CaPtAl2 (R3m)

This crystal was modelled from BaPtAl2 (R3m) by replacing Ba by Ca.

How was it computed?
Our DFT code relaxed the cell in r2SCAN, with our DFT code's soft PAW datasets, plane waves to 500 eV, Gaussian smearing of 0.1 eV. A copy was also relaxed with PBEsol (our DFT code).

Computing times, on virtual CPUs of a shared AMD EPYC server
Method | k-points | One run
r2SCAN (our DFT code) | 11×11×11 | 56 s on 1 CPU
PBEsol (our DFT code) | 11×11×11 | 28 s on 1 CPU
MS2 (GPAW) | 11×11×11 | not given
HSE06 (our DFT code) | 9×9×9 | 40 s on 6 CPUs
HSEsol (our DFT code) | 9×9×9 | 38 s on 6 CPUs
RPA@r2SCAN (VASP) | n/a | not given
One run is the wall time to compute the 4-atom cell from scratch, at fixed geometry with those k-points, plus any analysis of its bands, orbitals and charges, which differs between methods. The RPA's time for a cell covers about twenty starts of its program, on the primitive cell and several k-meshes, which count as one run.

The plasma energy is the unscreened one, from the bands' slopes on the Fermi surface, which was sampled on a fine grid of its own, and not on the k-mesh. It is not the plasmon's energy, which is shifted by transitions between bands. Among metals that have been measured, Drude fits to optical data mostly come within 10% of such values for simple and noble metals. They are up to about 40% lower for transition metals and their compounds, and lower still for strongly correlated ones. The mean over directions is a root mean square. Spin-orbit coupling can matter with Pt: in tests on metals with 5d elements, it lowered the plasma energy by 5% typically and 17% at most. The resistivity is only the part that phonons cause in a perfect, ordered crystal, by the Boltzmann equation with harmonic phonons and no thermal expansion. In tests, half of 74 compounds measured 1.1 to 2 times r2SCAN's value, or 1.2 to 2.1 times PBEsol's, in part from their defects. A quarter measured more, carbides often several times as much, and a few about a third less than was computed. Spin-orbit coupling is left out, and can matter with Pt: in tests with Ta, W, Re, Ir and Pt, leaving it out put the resistivity 4 to 36% low. The mean over directions is the inverse of the mean conductivity, and is near a polycrystal's value.

What does the calculation predict?
Formation energy (eV/atom): r2SCAN gives −0.859, PBEsol gives −0.760
Volume per atom (Å³): r2SCAN gives 21.45, PBEsol gives 20.98
Resistivity from phonons at 300 K (mean over directions), in μΩ cm: r2SCAN gives 14.3, PBEsol gives 15.2
Drude plasma energy (mean over directions), in eV: r2SCAN gives 5.36, PBEsol gives 5.28

It has no band gap in r2SCAN. It has none in HSE06 or HSEsol either.

What is known of its stability?
At 0 K, r2SCAN finds no imaginary vibration in a supercell of 256 atoms. The RPA's numerical error is about 5 meV per atom in a crystal with a clear gap and 15 in one without, or at times three times that, so it doesn't resolve smaller differences. In RPA@r2SCAN (VASP), at the r2SCAN geometry, this crystal's formation energy from the elements is −0.783 eV/atom.

Where are the atoms?
The crystal is trigonal (R3m). Its primitive cell in extended XYZ format, in Å:
4
Lattice="4.3294 0 0 -2.1647 -3.7494 0 0 2.4996 -5.2852" pbc="T T T"
Al 2.165 1.25 -3.196
Al 2.165 -1.25 -2.12
Ca 2.165 -1.25 -5.243
Pt 0 0 -2.895